Relaxed structures: Co2GaGe

In Co2GaGe, every Co atom was replaced by Mn, Fe, Ru or Rh. Each began in the structure of Co2GaGe, and the atoms and the lattice relaxed within its symmetry.

Co2GaGe (Fm-3m), spin-polarized, relaxed in optB88-vdW (VASP):
{"group": "Fm-3m", "cell": {"a": 5.796}, "sites": [["Co", "8c", 0.25, 0.25, 0.25], ["Ga", "4a", 0, 0, 0], ["Ge", "4b", 0, 0, 0.5]]}

Co2GaGe (Fm-3m), spin-polarized, relaxed in revTPSS (VASP):
{"group": "Fm-3m", "cell": {"a": 5.711}, "sites": [["Co", "8c", 0.25, 0.25, 0.25], ["Ga", "4a", 0, 0, 0], ["Ge", "4b", 0, 0, 0.5]]}

Mn2GaGe (Fm-3m), spin-polarized, unstable to distortion according to a learned potential, relaxed in PBEsol (our DFT code):
{"group": "Fm-3m", "cell": {"a": 5.792}, "sites": [["Ga", "4a", 0, 0, 0], ["Ge", "4b", 0, 0, 0.5], ["Mn", "8c", 0.25, 0.25, 0.25]]}

Mn2GaGe (Fm-3m), spin-polarized, unstable to distortion according to a learned potential, relaxed in revTPSS (VASP):
{"group": "Fm-3m", "cell": {"a": 5.794}, "sites": [["Ga", "4a", 0, 0, 0], ["Ge", "4b", 0, 0, 0.5], ["Mn", "8c", 0.25, 0.25, 0.25]]}

Mn2GaGe (Fm-3m), spin-polarized, unstable to distortion according to a learned potential, relaxed in HSE06 (our DFT code):
{"group": "Fm-3m", "cell": {"a": 6.505}, "sites": [["Ga", "4a", 0, 0, 0], ["Ge", "4b", 0, 0, 0.5], ["Mn", "8c", 0.25, 0.25, 0.25]]}

Fe2GaGe (Fm-3m), relaxed in PBEsol (our DFT code):
{"group": "Fm-3m", "cell": {"a": 5.686}, "sites": [["Fe", "8c", 0.25, 0.25, 0.25], ["Ga", "4a", 0, 0, 0], ["Ge", "4b", 0, 0, 0.5]]}

Fe2GaGe (Fm-3m), relaxed in revTPSS (VASP):
{"group": "Fm-3m", "cell": {"a": 5.682}, "sites": [["Fe", "8c", 0.25, 0.25, 0.25], ["Ga", "4a", 0, 0, 0], ["Ge", "4b", 0, 0, 0.5]]}

Fe2GaGe (Fm-3m), relaxed in HSE06 (our DFT code):
{"group": "Fm-3m", "cell": {"a": 5.662}, "sites": [["Fe", "8c", 0.25, 0.25, 0.25], ["Ga", "4a", 0, 0, 0], ["Ge", "4b", 0, 0, 0.5]]}

Ru2GaGe (Fm-3m), relaxed in r2SCAN (our DFT code):
{"group": "Fm-3m", "cell": {"a": 5.997}, "sites": [["Ga", "4a", 0, 0, 0], ["Ge", "4b", 0, 0, 0.5], ["Ru", "8c", 0.25, 0.25, 0.25]]}

Ru2GaGe (Fm-3m), relaxed in PBEsol (our DFT code):
{"group": "Fm-3m", "cell": {"a": 5.981}, "sites": [["Ga", "4a", 0, 0, 0], ["Ge", "4b", 0, 0, 0.5], ["Ru", "8c", 0.25, 0.25, 0.25]]}

Ru2GaGe (Fm-3m), relaxed in revTPSS (VASP):
{"group": "Fm-3m", "cell": {"a": 5.983}, "sites": [["Ga", "4a", 0, 0, 0], ["Ge", "4b", 0, 0, 0.5], ["Ru", "8c", 0.25, 0.25, 0.25]]}

Ru2GaGe (Fm-3m), relaxed in HSE06 (our DFT code):
{"group": "Fm-3m", "cell": {"a": 5.976}, "sites": [["Ga", "4a", 0, 0, 0], ["Ge", "4b", 0, 0, 0.5], ["Ru", "8c", 0.25, 0.25, 0.25]]}

Rh2GaGe (Fm-3m), unstable to distortion according to a learned potential, relaxed in PBEsol (our DFT code):
{"group": "Fm-3m", "cell": {"a": 6.034}, "sites": [["Ga", "4a", 0, 0, 0], ["Ge", "4b", 0, 0, 0.5], ["Rh", "8c", 0.25, 0.25, 0.25]]}

Rh2GaGe (Fm-3m), unstable to distortion according to a learned potential, relaxed in optB88-vdW (VASP):
{"group": "Fm-3m", "cell": {"a": 6.121}, "sites": [["Ga", "4a", 0, 0, 0], ["Ge", "4b", 0, 0, 0.5], ["Rh", "8c", 0.25, 0.25, 0.25]]}

Rh2GaGe (Fm-3m), unstable to distortion according to a learned potential, relaxed in revTPSS (VASP):
{"group": "Fm-3m", "cell": {"a": 6.034}, "sites": [["Ga", "4a", 0, 0, 0], ["Ge", "4b", 0, 0, 0.5], ["Rh", "8c", 0.25, 0.25, 0.25]]}

Rh2GaGe (Fm-3m), unstable to distortion according to a learned potential, relaxed in HSE06 (our DFT code):
{"group": "Fm-3m", "cell": {"a": 6.038}, "sites": [["Ga", "4a", 0, 0, 0], ["Ge", "4b", 0, 0, 0.5], ["Rh", "8c", 0.25, 0.25, 0.25]]}

Rh2GaGe (Fm-3m), held on the lattice of Co2GaGe, relaxed in r2SCAN (our DFT code):
{"group": "Fm-3m", "cell": {"a": 5.734}, "sites": [["Ga", "4a", 0, 0, 0], ["Ge", "4b", 0, 0, 0.5], ["Rh", "8c", 0.25, 0.25, 0.25]]}

Rh2GaGe (Fm-3m), held on the lattice of Co2GaGe, relaxed in PBEsol (our DFT code):
{"group": "Fm-3m", "cell": {"a": 5.714}, "sites": [["Ga", "4a", 0, 0, 0], ["Ge", "4b", 0, 0, 0.5], ["Rh", "8c", 0.25, 0.25, 0.25]]}

Rh2GaGe (Fm-3m), held on the lattice of Co2GaGe, relaxed in revTPSS (VASP):
{"group": "Fm-3m", "cell": {"a": 5.711}, "sites": [["Ga", "4a", 0, 0, 0], ["Ge", "4b", 0, 0, 0.5], ["Rh", "8c", 0.25, 0.25, 0.25]]}

Rh2GaGe (Fm-3m), held on the lattice of Co2GaGe, relaxed in HSE06 (our DFT code):
{"group": "Fm-3m", "cell": {"a": 5.75}, "sites": [["Ga", "4a", 0, 0, 0], ["Ge", "4b", 0, 0, 0.5], ["Rh", "8c", 0.25, 0.25, 0.25]]}
